Computed properties of Y3Pd2Ga3Ge (P-62m)

The starting structure is a calculated one from the Open Quantum Materials Database.

Structure relaxed by r2SCAN in the program VASP. Also run on that structure: the hybrid HSE06 (VASP). Relaxed separately: PBEsol (GPAW) and the machine-learned potential PET-OMat-S.

Computing times, on virtual CPUs of a shared Intel Xeon server
Method | k-points | One run
r2SCAN (VASP) | 6×6×9 | not given
r2SCAN (GPAW) | 6×6×9 | 7.5 min on 8 CPUs
PBEsol (GPAW) | 6×6×9 | 2.6 min on 2 CPUs
SCAN+rVV10 (VASP) | 6×6×9 | not given
HSE06 (VASP) | 6×6×8 | not given
PET-OMat-S | n/a | under 1 s on 1 CPU
One run is the wall time to compute the 9-atom cell from scratch, at fixed geometry with those k-points, plus any analysis of its bands, orbitals and charges, which differs between methods. HSE06 (VASP) takes its exact exchange from every second k-point along each axis.

HSE06 tends to make a metal's bands too wide and its moments too large, so a GGA is often nearer to measurement. The density of states is a broadened average over interpolated bands, and can be 20% or more from the value at the Fermi level itself.

{"space_group": "P-62m (No. 189)", "abc_angstrom": [7.406, 7.406, 3.798], "angles": [90, 90, 120], "sites": [["Ga", "3g", 0, 0.2698, 0.5], ["Ge", "1a", 0, 0, 0], ["Y", "3f", 0, 0.6051, 0], ["Pd", "2d", 0.3333, 0.6667, 0.5]]}

Property | r2SCAN | HSE06 | PBEsol | PET-OMat-S
Formation energy (eV/atom) | −0.834 | n/a | −0.826 | −0.770
Volume per atom (Å³) | 20.05 | n/a | 19.50 | 20.32
Bulk modulus (GPa) | n/a | n/a | 97 | 79
Density of states at E_F (states/eV per atom) | 0.32 | 0.23 | 0.36 | n/a
Shear modulus (GPa) | n/a | n/a | 49 | 31
Debye temperature from elasticity (K) | n/a | n/a | 322 | 260
Highest phonon at Γ (cm⁻¹) | n/a | n/a | 197 | 185

It has no band gap in r2SCAN. It has none in HSE06 either.

At 0 K, PBEsol finds no imaginary vibration at the zone centre.